Crystal record: Mg2RhAl3 (R-3m)

The starting structure is a calculated one from the Alexandria database (agm005846429).

We optimised the atoms and lattice with plane-wave r2SCAN in our DFT code, keeping the symmetry. For comparison we relaxed it with PBEsol (our DFT code).

Computing times, on virtual CPUs of a shared AMD EPYC server
Method | k-points | One run
r2SCAN (our DFT code) | 8×8×8 | 34 s on 1 CPU
PBEsol (our DFT code) | 8×8×8 | 21 s on 1 CPU
LAK (VASP) | 8×8×8 | not given
M06-SX (VASP) | 6×6×6 | not given
HSE06 (our DFT code) | 7×7×7 | 47 s on 4 CPUs
One run is the wall time to compute the 6-atom cell from scratch, at fixed geometry with those k-points, plus any analysis of its bands, orbitals and charges, which differs between methods. M06-SX (VASP) takes its exact exchange from every second k-point along each axis.

The plasma energy is the unscreened one, from the bands' slopes on the Fermi surface, which was sampled on a fine grid of its own, and not on the k-mesh. It is not the plasmon's energy, which is shifted by transitions between bands. Among metals that have been measured, Drude fits to optical data mostly come within 10% of such values for simple and noble metals. They are up to about 40% lower for transition metals and their compounds, and lower still for strongly correlated ones. The mean over directions is a root mean square. The resistivity is only the part that phonons cause in a perfect, ordered crystal, by the Boltzmann equation with harmonic phonons and no thermal expansion. In tests, half of 74 compounds measured 1.1 to 2 times r2SCAN's value, or 1.2 to 2.1 times PBEsol's, in part from their defects. A quarter measured more, carbides often several times as much, and a few about a third less than was computed. The mean over directions is the inverse of the mean conductivity, and is near a polycrystal's value.

data_Mg2RhAl3
_symmetry_space_group_name_H-M 'R-3m'
_symmetry_Int_Tables_number 166
_cell_length_a 5.275
_cell_length_b 5.275
_cell_length_c 12.437
_cell_angle_alpha 90
_cell_angle_beta 90
_cell_angle_gamma 120
loop_
_atom_site_label
_atom_site_fract_x
_atom_site_fract_y
_atom_site_fract_z
Mg1 0 0 0.3721
Al1 0 0.5 0.5
Rh1 0 0 0

At 0 K, r2SCAN finds no imaginary vibration in a supercell of 48 atoms.

Property | Method and value
Formation energy (eV/atom) | r2SCAN gives −0.459, PBEsol gives −0.410
Volume per atom (Å³) | r2SCAN gives 16.65, PBEsol gives 16.61
Resistivity from phonons at 300 K (mean over directions), in μΩ cm | r2SCAN gives 13.5, PBEsol gives 15.2
Drude plasma energy (mean over directions), in eV | r2SCAN gives 5.04, PBEsol gives 5.00

It has no band gap in r2SCAN, and the states at the Fermi level are mainly Al p and Rh d. It has none in M06-SX or HSE06 either.